SrCaZrPbO6 (R3)

This crystal was derived from Ca2ZrPbO6 (R3) by replacing 50% of the Ca by Sr in an ordered pattern.

We optimised the atoms and lattice with plane-wave PBEsol, keeping the symmetry. For comparison we relaxed it with the hybrid HSE06 and the machine-learned potential SevenNet-l3i5.

Computing times, on virtual CPUs of a shared AMD EPYC server
Method | k-points | One run
PBEsol | 5×5×5 | 28 s on 1 CPU
r2SCAN | 5×5×5 | 20 s on 1 CPU
DSH | 3×3×3 | 73 s on 1 CPU
HSE06 | 3×3×3 | 58 s on 1 CPU
SevenNet-l3i5 | n/a | under 1 s on 1 CPU
One run is the wall time to compute the 10-atom cell from scratch, at fixed geometry with those k-points, plus any analysis of its bands, orbitals and charges, which differs between methods. One run of DSH leaves out the run for its permittivity. Semilocal runs correct the energies, forces and stresses of HSE06 for a coarse k-mesh, and a single run's time leaves them out.

Spin-orbit coupling is left out of the properties listed below, though the crystal holds Pb. The HSE06 k-mesh is coarse, which can put its gap about 0.05 eV off.

The crystal is trigonal (R3). Its primitive cell in extended XYZ format, in Å:
10
Lattice="2.8954 1.6716 4.7959 -2.8954 1.6716 4.7959 0 -3.3433 4.7959" pbc="T T T"
O 1.139 1.999 7.79
O 1.161 -1.986 7.79
O -2.3 -0.013 7.79
O -1.093 -1.187 5.396
O -0.481 1.539 5.396
O 1.574 -0.353 5.396
Sr 0 0 0.251
Ca 0 0 7.232
Zr 0 0 4.01
Pb 0 0 11.243

Band gap (eV): PBEsol gives 2.47, HSE06 gives 4.05
Formation energy (eV/atom): PBEsol gives −2.574, HSE06 gives −2.548, SevenNet-l3i5 gives −2.480
Volume per atom (Å³): PBEsol gives 13.93, HSE06 gives 13.92, SevenNet-l3i5 gives 14.58
Mean static permittivity: PBEsol gives 21.9
Bulk modulus (GPa): PBEsol gives 133, HSE06 gives 141, SevenNet-l3i5 gives 119
Harmonic-mean electron mass (m_e): PBEsol gives 0.604, HSE06 gives 0.554

In PBEsol the gap is indirect; the valence edge is mainly O p; the conduction edge is mainly O p, Pb s and Zr d.

At 0 K, PBEsol finds no imaginary vibration at the zone centre. Its PBEsol energy of mixing from Ca2ZrPbO6 and Sr2ZrPbO6 in the R3 structure is +9 meV/atom.